Crystal record: Ta3Ni2Si (Fd-3m)

The starting structure is Materials Project mp-505600.

VASP relaxed the atoms and the lattice in PBE, with PBE PAW potentials (Si, Ni_pv, Ta_pv), a 520 eV cutoff, Gaussian smearing of 0.1 eV and 4×4×4 k-points along the computed cell's own vectors. The spins are collinear and spin–orbit coupling is left out, so no moment has an orbital part. An atom's moment is the part within a sphere round it, so the atoms' moments needn't add up to the cell's.

Computing times, on virtual CPUs of a shared Intel Xeon server
Method | k-points | Work | Runs | Total CPU time
PBE (VASP) | 4×4×4 | 1 cell of 24 atoms, relaxed | 4 | 2.4 h
A total includes any relaxation, mostly from another method's geometry, and further runs for band edges, spin states, other properties or references, whose cells and meshes can differ.

The PBE formation energy is against the pure elements, each relaxed by the same method, and has no fitted corrections. In a test on known compounds, such values lay typically 0.05 eV per atom from measured enthalpies, and over 0.18 in one case of ten. It doesn't show whether the crystal is stable against other compounds.

Property | Method and value
Net spin moment of the 24-atom cell | PBE gives 0.00 μB
Formation energy | PBE gives −0.410 eV/atom
Volume | PBE gives 14.55 Å³ per atom

In PBE the state given has no atom with a moment of 0.1 μB or more, and no gap or one of under 0.1 eV. Its spins started with sizes of 1.5 μB on Ni. The crystal was first relaxed from a start with parallel spins, and two other patterns of signs were then tried at that geometry. Both ended with much the same moments as the first. An order that wasn't tried may lie lower. The relaxation kept the symmetry of the atoms and their starting spins. Any distortions of under 0.02 Å were then averaged out.

The crystal is cubic, Fd-3m (No. 227, origin choice 1), with a = 11.177 Å. These and the sites are of the conventional cell, and the computed one has 24 atoms.

Element | Site | Position | Spin moment in PBE (μB)
Si | 16d | 0.1250, 0.1250, 0.6250 | 0.00
Ni | 32e | 0.0827, 0.0827, 0.4173 | 0.00
Ta | 48f | 0, 0, 0.2016 | 0.00